Crystal record: Mn2OsC2 (P4/mbm)

The starting structure is that of Ta2OsB2 (P4/mnc), with Ta replaced by Mn, and B replaced by C.

Method
VASP relaxed the atoms and the lattice in PBE, with PBE PAW potentials (C, Mn_pv, Os), a 520 eV cutoff, Gaussian smearing of 0.1 eV and 5×5×4 k-points along the computed cell's own vectors. The spins are collinear and spin–orbit coupling is left out, so no moment has an orbital part. An atom's moment is the part within a sphere round it, so the atoms' moments needn't add up to the cell's. In a test, such moments on V to Ni lay typically 0.2 to 0.4 μB from measured ordered moments. In a test, a search of spin orders like the one below ended with antiparallel spins for three in four known antiferromagnets, and with parallel ones for seven in eight ferromagnets.

Computing times, on virtual CPUs of a shared server
Method | k-points | Work | Runs | Total CPU time
PBE (VASP) | 5×5×4 | 1 cell of 20 atoms, relaxed | 15 | 4.2 h
A total includes any relaxation, mostly from another method's geometry, and further runs for band edges, spin states, other properties or references, whose cells and meshes can differ.

The PBE formation energy is against the pure elements, each relaxed by the same method, and has no fitted corrections. In a test on known compounds, such values lay typically 0.05 eV per atom from measured enthalpies, and over 0.18 in one case of ten.

Results
Net spin moment of the 20-atom cell: PBE gives 0.00 μB
Formation energy: PBE gives 0.413 eV/atom
Volume: PBE gives 9.92 Å³ per atom

In PBE the state given has antiparallel spins that cancel, and no gap or one of under 0.1 eV. Its spins started with sizes of 4 μB on Mn. The crystal was first relaxed from a start with parallel spins, and two other patterns of signs were then tried at that geometry. The lower lay 123 meV per atom of Mn below the first state, so it was relaxed in its turn and is the one given. The first had parallel spins, with a net moment of 22.59 μB for this cell. An order that wasn't tried may lie lower. The relaxation kept the symmetry of the atoms and their starting spins. Any distortions of under 0.02 Å were then averaged out. The crystal started in the space group P4/mnc and ended in P4/mbm. That change may belong to this one state at 0 K, and need not be seen in a sample.

As the formation energy is positive, the crystal is unstable against its elements in this method.

Structure
The crystal is tetragonal (P4/mbm). Its 20-atom cell in extended XYZ format, in Å:
20
Lattice="5.2352 0 0 0 5.2352 0 0 0 7.2396" pbc="T T T"
C 2.088 4.705 1.81
C 3.147 0.53 1.81
C 0.53 2.088 5.43
C 4.705 3.147 5.43
C 4.705 3.147 1.81
C 0.53 2.088 1.81
C 2.088 4.705 5.43
C 3.147 0.53 5.43
Mn 3.588 4.265 3.62
Mn 1.647 0.97 3.62
Mn 4.265 1.647 0
Mn 0.97 3.588 0
Mn 4.265 1.647 3.62
Mn 0.97 3.588 3.62
Mn 1.647 0.97 0
Mn 3.588 4.265 0
Os 2.618 2.618 1.81
Os 0 0 5.43
Os 2.618 2.618 5.43
Os 0 0 1.81

Spin moments in μB, in the same order of atoms:
PBE: 0.00 0.00 0.00 0.00 0.00 0.00 0.00 0.00 2.85 2.85 2.85 2.85 −2.85 −2.85 −2.85 −2.85 0.00 0.00 0.00 0.00